Relaxed structures: NaMoTl2F6

In NaMoTl2F6, every Tl atom was replaced by Al, Ga or In. Each began in the structure of NaMoTl2F6, and the atoms and the lattice relaxed within its symmetry.

NaMoTl2F6 (Fm-3m), spin-polarized, relaxed in HISS:
{"group": "Fm-3m", "cell": {"a": 8.672}, "sites": [["F", "24e", 0, 0, 0.2637], ["Mo", "4b", 0, 0, 0.5], ["Na", "4a", 0, 0, 0], ["Tl", "8c", 0.25, 0.25, 0.25]]}

NaMoAl2F6 (Fm-3m), spin-polarized, unstable to distortion according to a learned potential, relaxed in PBEsol:
{"group": "Fm-3m", "cell": {"a": 8.455}, "sites": [["Al", "8c", 0.25, 0.25, 0.25], ["F", "24e", 0, 0, 0.2594], ["Mo", "4b", 0, 0, 0.5], ["Na", "4a", 0, 0, 0]]}

NaMoAl2F6 (Fm-3m), spin-polarized, unstable to distortion according to a learned potential, relaxed in r2SCAN:
{"group": "Fm-3m", "cell": {"a": 8.525}, "sites": [["Al", "8c", 0.25, 0.25, 0.25], ["F", "24e", 0, 0, 0.2596], ["Mo", "4b", 0, 0, 0.5], ["Na", "4a", 0, 0, 0]]}

NaMoAl2F6 (Fm-3m), spin-polarized, unstable to distortion according to a learned potential, relaxed in r2SCAN+rVV10:
{"group": "Fm-3m", "cell": {"a": 8.478}, "sites": [["Al", "8c", 0.25, 0.25, 0.25], ["F", "24e", 0, 0, 0.2587], ["Mo", "4b", 0, 0, 0.5], ["Na", "4a", 0, 0, 0]]}

NaMoAl2F6 (Fm-3m), spin-polarized, unstable to distortion according to a learned potential, relaxed in HISS:
{"group": "Fm-3m", "cell": {"a": 8.562}, "sites": [["Al", "8c", 0.25, 0.25, 0.25], ["F", "24e", 0, 0, 0.2615], ["Mo", "4b", 0, 0, 0.5], ["Na", "4a", 0, 0, 0]]}

NaMoGa2F6 (Fm-3m), spin-polarized, unstable to distortion according to a learned potential, relaxed in PBEsol:
{"group": "Fm-3m", "cell": {"a": 8.43}, "sites": [["F", "24e", 0, 0, 0.2591], ["Ga", "8c", 0.25, 0.25, 0.25], ["Mo", "4b", 0, 0, 0.5], ["Na", "4a", 0, 0, 0]]}

NaMoGa2F6 (Fm-3m), spin-polarized, unstable to distortion according to a learned potential, relaxed in r2SCAN+rVV10:
{"group": "Fm-3m", "cell": {"a": 8.41}, "sites": [["F", "24e", 0, 0, 0.2575], ["Ga", "8c", 0.25, 0.25, 0.25], ["Mo", "4b", 0, 0, 0.5], ["Na", "4a", 0, 0, 0]]}

NaMoGa2F6 (Fm-3m), spin-polarized, unstable to distortion according to a learned potential, relaxed in HISS:
{"group": "Fm-3m", "cell": {"a": 8.522}, "sites": [["F", "24e", 0, 0, 0.2608], ["Ga", "8c", 0.25, 0.25, 0.25], ["Mo", "4b", 0, 0, 0.5], ["Na", "4a", 0, 0, 0]]}

NaMoIn2F6 (Fm-3m), spin-polarized, unstable to distortion according to a learned potential, relaxed in r2SCAN:
{"group": "Fm-3m", "cell": {"a": 8.598}, "sites": [["F", "24e", 0, 0, 0.2609], ["In", "8c", 0.25, 0.25, 0.25], ["Mo", "4b", 0, 0, 0.5], ["Na", "4a", 0, 0, 0]]}

NaMoIn2F6 (Fm-3m), spin-polarized, unstable to distortion according to a learned potential, relaxed in r2SCAN+rVV10:
{"group": "Fm-3m", "cell": {"a": 8.535}, "sites": [["F", "24e", 0, 0, 0.2597], ["In", "8c", 0.25, 0.25, 0.25], ["Mo", "4b", 0, 0, 0.5], ["Na", "4a", 0, 0, 0]]}

NaMoIn2F6 (Fm-3m), spin-polarized, unstable to distortion according to a learned potential, relaxed in HISS:
{"group": "Fm-3m", "cell": {"a": 8.667}, "sites": [["F", "24e", 0, 0, 0.2636], ["In", "8c", 0.25, 0.25, 0.25], ["Mo", "4b", 0, 0, 0.5], ["Na", "4a", 0, 0, 0]]}

NaMoAl2F6 (Fm-3m), held on the lattice of NaMoTl2F6, spin-polarized, relaxed in HSE06:
{"group": "Fm-3m", "cell": {"a": 8.712}, "sites": [["Al", "8c", 0.25, 0.25, 0.25], ["F", "24e", 0, 0, 0.2642], ["Mo", "4b", 0, 0, 0.5], ["Na", "4a", 0, 0, 0]]}

NaMoAl2F6 (Fm-3m), held on the lattice of NaMoTl2F6, spin-polarized, relaxed in PBEsol:
{"group": "Fm-3m", "cell": {"a": 8.584}, "sites": [["Al", "8c", 0.25, 0.25, 0.25], ["F", "24e", 0, 0, 0.2618], ["Mo", "4b", 0, 0, 0.5], ["Na", "4a", 0, 0, 0]]}

NaMoAl2F6 (Fm-3m), held on the lattice of NaMoTl2F6, spin-polarized, relaxed in r2SCAN:
{"group": "Fm-3m", "cell": {"a": 8.601}, "sites": [["Al", "8c", 0.25, 0.25, 0.25], ["F", "24e", 0, 0, 0.261], ["Mo", "4b", 0, 0, 0.5], ["Na", "4a", 0, 0, 0]]}

NaMoAl2F6 (Fm-3m), held on the lattice of NaMoTl2F6, spin-polarized, relaxed in r2SCAN+rVV10:
{"group": "Fm-3m", "cell": {"a": 8.533}, "sites": [["Al", "8c", 0.25, 0.25, 0.25], ["F", "24e", 0, 0, 0.2597], ["Mo", "4b", 0, 0, 0.5], ["Na", "4a", 0, 0, 0]]}

NaMoAl2F6 (Fm-3m), held on the lattice of NaMoTl2F6, spin-polarized, relaxed in HISS:
{"group": "Fm-3m", "cell": {"a": 8.672}, "sites": [["Al", "8c", 0.25, 0.25, 0.25], ["F", "24e", 0, 0, 0.2636], ["Mo", "4b", 0, 0, 0.5], ["Na", "4a", 0, 0, 0]]}
